Monoclinic W2N3Br3 from first principles

W2N3Br3 was derived from U2N3I3 (Pm; itself made from US3 by substitution) by replacing U by W, then replacing I by Br.

How was it computed?
The geometry is from r2SCAN+rVV10 (our DFT code, 500 eV cutoff) under symmetry constraints. Single-point runs followed with the hybrid HSE06 (our DFT code). Values from rVV10 (our DFT code) follow a separate relaxation.

Computing times, on virtual CPUs of a shared AMD EPYC server
Method | k-points | One run
r2SCAN+rVV10 (our DFT code) | 8×12×3 | 2.2 min on 1 CPU
r2SCAN+rVV10 (VASP) | 8×12×3 | not given
rVV10 (our DFT code) | 8×12×3 | 60 s on 1 CPU
SCAN (VASP) | 8×12×3 | not given
OFR2 (VASP) | 8×12×3 | not given
HSE06 (our DFT code) | 8×11×3 | 83 s on 6 CPUs
One run is the wall time to compute the 8-atom cell from scratch, at fixed geometry with those k-points, plus any analysis of its bands, orbitals and charges, which differs between methods.

The cell's proportions changed by 29% as it relaxed. A machine-learned potential finds that this structure, once disturbed, distorts and gains at least 174 meV per atom. The formation energy's elemental references include the Br2 molecule. HSE06 tends to make a metal's bands too wide and its moments too large, so a GGA is often nearer to measurement. The density of states is a broadened average over interpolated bands, and can be 20% or more from the value at the Fermi level itself.

What does the calculation predict?
Method | Formation energy (eV/atom) | Volume per atom (Å³) | Density of states at E_F (states/eV per atom) | Highest phonon at Γ (cm⁻¹)
r2SCAN+rVV10 | −0.340 | 18.88 | 0.34 | n/a
HSE06 | n/a | n/a | 0.25 | n/a
rVV10 | −0.326 | 19.51 | 0.39 | 811

It has no band gap in r2SCAN+rVV10, and the states at the Fermi level are mainly W d and Br p. It has none in HSE06 either.

What is known of its stability?
At 0 K, rVV10 finds it unstable, with imaginary vibration at the zone centre (down to 94i cm⁻¹).

Where are the atoms?
The crystal is monoclinic (Pm). Its primitive cell in POSCAR format:
W2N3Br3
1.0
4.969 0 0.2707
0 3.1365 0
-1.2752 0 9.623
N Br W
3 3 2
Direct
0.936 0 0.1769
0.4659 0.5 0.0628
0.9312 0.5 0.9577
0.9193 0.5 0.5402
0.4215 0 0.3406
0.4455 0 0.7717
0.1631 0.5 0.1614
0.7175 0 0.9886